WVC2 (P-4m2)

This crystal was derived from WSiC2 (P-4m2; itself made from SiC by substitution) by replacing Si by V.

r2SCAN: meta-GGA DFT (our DFT code), gave the structure
PBEsol: plane-wave DFT (our DFT code), relaxed for itself

Computing times, on virtual CPUs of a shared Intel Xeon (Granite Rapids) server
Method | k-points | One run
r2SCAN (our DFT code) | 12×12×8 | 82 s on 1 CPU
r2SCAN (VASP) | 12×12×8 | not given
PBEsol (our DFT code) | 12×12×8 | 44 s on 1 CPU
SCAN (VASP) | 12×12×8 | not given
One run is the wall time to compute the 4-atom cell from scratch, at fixed geometry with those k-points, plus any analysis of its bands, orbitals and charges, which differs between methods.

The formation energy's elemental references include diamond-cubic C. The plasma energy is the unscreened one, from the bands' slopes on the Fermi surface, which was sampled on a fine grid of its own, and not on the k-mesh. It is not the plasmon's energy, which is shifted by transitions between bands. Among metals that have been measured, Drude fits to optical data mostly come within 10% of such values for simple and noble metals. They are up to about 40% lower for transition metals and their compounds, and lower still for strongly correlated ones. The mean over directions is a root mean square. Spin-orbit coupling can matter with W: in tests on metals with 5d elements, it lowered the plasma energy by 5% typically and 17% at most. The product ρλ of resistivity and mean free path follows from the Fermi surface alone, which was sampled on a fine grid of its own, and not on the k-mesh. It assumes one mean free path λ for all electrons, and gives neither ρ nor λ by itself. The smaller it is, the less resistivity a thin film's or wire's surfaces add. As a guide to real films it is rough: among metals that have been measured, fits to resistivity against thickness match it for some, and are larger for most, at times tenfold. The mean over directions is a harmonic one. Spin-orbit coupling can matter with W: in tests on W and Pt, it raised ρλ by 10 to 25%.

{"space_group": "P-4m2 (No. 115)", "abc_angstrom": [3.249, 3.249, 4.581], "angles": [90, 90, 90], "sites": [["C", "2g", 0, 0.5, 0.2559], ["V", "1c", 0.5, 0.5, 0.5], ["W", "1a", 0, 0, 0]]}

Formation energy (eV/atom): r2SCAN gives 0.159, PBEsol gives 0.286
Volume per atom (Å³): r2SCAN gives 12.09, PBEsol gives 11.91
Drude plasma energy (mean over directions), in eV: r2SCAN gives 4.87, PBEsol gives 4.88
Resistivity times mean free path, ρλ (mean over directions), in 10⁻¹⁶ Ω m²: r2SCAN gives 9.42, PBEsol gives 9.15

It has no band gap in r2SCAN, and the states at the Fermi level are mainly V d and W d.

At 0 K, the machine-learned potential MACE-MPA-0 finds no imaginary vibration in a supercell of 32 atoms. In r2SCAN it is unstable against its elements.